Relaxed structures: Co4PtNi3

In Co4PtNi3, one Ni atom in 12 (site 3 of 3) was replaced by Zn or Au. All runs used one cell of 32 atoms, in which the atoms and the lattice relaxed.

Zn substituting for Ni (site 3 of 3) in Co4PtNi3 (Pmma), 1 in 12, spin-polarized, relaxed in r2SCAN:
{"group": "Amm2", "cell": {"a": 8.211, "b": 10.022, "c": 8.913}, "sites": [["Co", "4d", 0, 0.1297, 0.0955], ["Co", "4d", 0, 0.1301, 0.5948], ["Co", "4e", 0.5, 0.1298, 0.4081], ["Co", "4e", 0.5, 0.1323, 0.9008], ["Co", "8f", 0.246, 0.1335, 0.2517], ["Co", "8f", 0.2497, 0.1285, 0.7502], ["Ni", "2a", 0, 0, 0.3338], ["Ni", "2a", 0, 0, 0.8336], ["Ni", "2b", 0.5, 0, 0.665], ["Ni", "4d", 0, 0.2497, 0.8438], ["Ni", "4e", 0.5, 0.2462, 0.6552], ["Ni", "8f", 0.2493, 0.2496, 0.0003], ["Pt", "4c", 0.249, 0, 0.9996], ["Pt", "4c", 0.2496, 0, 0.4995], ["Zn", "2b", 0.5, 0, 0.1643]]}

Zn substituting for Ni (site 3 of 3) in Co4PtNi3 (Pmma), 1 in 12, spin-polarized, relaxed in PBEsol:
{"group": "Amm2", "cell": {"a": 8.159, "b": 9.996, "c": 8.762}, "sites": [["Co", "4d", 0, 0.1303, 0.5899], ["Co", "4d", 0, 0.1303, 0.0909], ["Co", "4e", 0.5, 0.1309, 0.4123], ["Co", "4e", 0.5, 0.1323, 0.9065], ["Co", "8f", 0.2463, 0.1342, 0.2515], ["Co", "8f", 0.2499, 0.1304, 0.7497], ["Ni", "2a", 0, 0, 0.3307], ["Ni", "2a", 0, 0, 0.8296], ["Ni", "2b", 0.5, 0, 0.6691], ["Ni", "4d", 0, 0.2496, 0.8386], ["Ni", "4e", 0.5, 0.2462, 0.6607], ["Ni", "8f", 0.2494, 0.2494, 0.0004], ["Pt", "4c", 0.2486, 0, 0.999], ["Pt", "4c", 0.2501, 0, 0.4994], ["Zn", "2b", 0.5, 0, 0.1698]]}

Au substituting for Ni (site 3 of 3) in Co4PtNi3 (Pmma), 1 in 12, spin-polarized, relaxed in r2SCAN:
{"group": "Amm2", "cell": {"a": 8.256, "b": 10.062, "c": 8.944}, "sites": [["Au", "2b", 0.5, 0, 0.1682], ["Co", "4d", 0, 0.1303, 0.5929], ["Co", "4d", 0, 0.1318, 0.0963], ["Co", "4e", 0.5, 0.1292, 0.9022], ["Co", "4e", 0.5, 0.1341, 0.414], ["Co", "8f", 0.2425, 0.134, 0.2517], ["Co", "8f", 0.2494, 0.1288, 0.7486], ["Ni", "2a", 0, 0, 0.3344], ["Ni", "2a", 0, 0, 0.8266], ["Ni", "2b", 0.5, 0, 0.6654], ["Ni", "4d", 0, 0.2483, 0.8443], ["Ni", "4e", 0.5, 0.2441, 0.6584], ["Ni", "8f", 0.2495, 0.2496, 0.0001], ["Pt", "4c", 0.2397, 0, 0.9949], ["Pt", "4c", 0.2497, 0, 0.499]]}

Au substituting for Ni (site 3 of 3) in Co4PtNi3 (Pmma), 1 in 12, spin-polarized, relaxed in PBEsol:
{"group": "Amm2", "cell": {"a": 8.205, "b": 10.029, "c": 8.797}, "sites": [["Au", "2b", 0.5, 0, 0.1722], ["Co", "4d", 0, 0.1306, 0.5885], ["Co", "4d", 0, 0.1319, 0.0917], ["Co", "4e", 0.5, 0.1304, 0.9072], ["Co", "4e", 0.5, 0.1347, 0.418], ["Co", "8f", 0.243, 0.1349, 0.2515], ["Co", "8f", 0.2493, 0.1308, 0.7486], ["Ni", "2a", 0, 0, 0.3312], ["Ni", "2a", 0, 0, 0.824], ["Ni", "2b", 0.5, 0, 0.6697], ["Ni", "4d", 0, 0.2482, 0.839], ["Ni", "4e", 0.5, 0.2439, 0.6633], ["Ni", "8f", 0.2491, 0.2495, 0.0001], ["Pt", "4c", 0.2408, 0, 0.9943], ["Pt", "4c", 0.2502, 0, 0.4992]]}
